MgNbCu2 (Fm-3m)

This crystal was derived from MgNbCo2 (Fm-3m) by replacing Co by Fe, then replacing Fe by Cu.

The geometry is from r2SCAN (our DFT code, 500 eV cutoff) under symmetry constraints. Values from the hybrid HSE06 (our DFT code), PBEsol (our DFT code) and the machine-learned potential PET-OMat-S follow a separate relaxation.

Computing times, on virtual CPUs of a shared AMD EPYC server
Method | k-points | One run
r2SCAN (our DFT code) | 12×12×12 | 29 s on 1 CPU
r2SCAN (VASP) | 12×12×12 | not given
PBEsol (our DFT code) | 12×12×12 | 16 s on 1 CPU
TPSS (VASP) | 12×12×12 | not given
MN15-L (VASP) | 12×12×12 | not given
HISS (our DFT code) | 10×10×10 | 34 s on 6 CPUs
HSE06 (our DFT code) | 10×10×10 | 31 s on 6 CPUs
RPA@PBEsol (VASP) | n/a | not given
PET-OMat-S | n/a | under 1 s on 1 CPU
One run is the wall time to compute the 4-atom cell from scratch, at fixed geometry with those k-points, plus any analysis of its bands, orbitals and charges, which differs between methods. The RPA's time for a cell covers about twenty starts of its program, on the primitive cell and several k-meshes, which count as one run.

The Fermi velocity is from interpolated bands, which at times puts it 10 to 20% too low. HSE06 tends to make a metal's bands too wide and its moments too large, so a GGA is often nearer to measurement. The density of states is a broadened average over interpolated bands, and can be 20% or more from the value at the Fermi level itself.

The crystal is cubic, Fm-3m (No. 225), with a = 6.182 Å. Its sites are Mg 4a (0, 0, 0); Cu 8c (1/4, 1/4, 1/4); Nb 4b (0, 0, 1/2).

Formation energy (eV/atom): r2SCAN gives 0.086, HSE06 gives 0.131, PBEsol gives 0.092, PET-OMat-S gives 0.078
Volume per atom (Å³): r2SCAN gives 14.77, HSE06 gives 14.91, PBEsol gives 14.55, PET-OMat-S gives 15.05
Bulk modulus (GPa): r2SCAN gives 133, HSE06 gives 126, PBEsol gives 135, PET-OMat-S gives 119
Density of states at E_F (states/eV per atom): r2SCAN gives 0.51, HSE06 gives 0.43, PBEsol gives 0.54
Shear modulus (GPa): r2SCAN gives 59, HSE06 gives 60, PBEsol gives 60, PET-OMat-S gives 48
Debye temperature from elasticity (K): r2SCAN gives 399, HSE06 gives 401, PBEsol gives 400, PET-OMat-S gives 362
Highest phonon at Γ (cm⁻¹): HSE06 gives 295, PBEsol gives 299, PET-OMat-S gives 287
Mean Fermi velocity (10⁵ m/s): r2SCAN gives 4.5, HSE06 gives 5.4, PBEsol gives 4.3

It has no band gap in r2SCAN. It has none in HISS or HSE06 either.

At 0 K, PBEsol finds no imaginary vibration at the zone centre. In r2SCAN it is unstable against its elements. The RPA's numerical error is about 5 meV per atom in a crystal with a clear gap and 15 in one without (40 in a magnetic metal), or at times three times that, so it doesn't resolve smaller differences. In RPA@PBEsol (VASP), at the r2SCAN geometry and so with some strain energy, this crystal's formation energy from the elements is 0.074 eV/atom.